Relaxed structures: Au7Cu2

In Au7Cu2, every Cu atom was replaced by Mn or Ni. Each began in the structure of Au7Cu2, and the atoms and the lattice relaxed within its symmetry.

Au7Cu2 (P-31m), relaxed in PBEsol:
{"group": "P-31m", "cell": {"a": 4.937, "c": 6.79}, "sites": [["Au", "1a", 0, 0, 0], ["Au", "6k", 0, 0.3405, 0.3221], ["Cu", "2c", "1/3", "2/3", 0]]}

Au7Mn2 (P-31m), spin-polarized, not the ground state, relaxed in PBEsol:
{"group": "P-31m", "cell": {"a": 5.03, "c": 6.783}, "sites": [["Au", "1a", 0, 0, 0], ["Au", "6k", 0, 0.3422, 0.3239], ["Mn", "2c", "1/3", "2/3", 0]]}

Au7Ni2 (P-31m), relaxed in PBEsol:
{"group": "P-31m", "cell": {"a": 4.908, "c": 6.758}, "sites": [["Au", "1a", 0, 0, 0], ["Au", "6k", 0, 0.3413, 0.3214], ["Ni", "2c", "1/3", "2/3", 0]]}
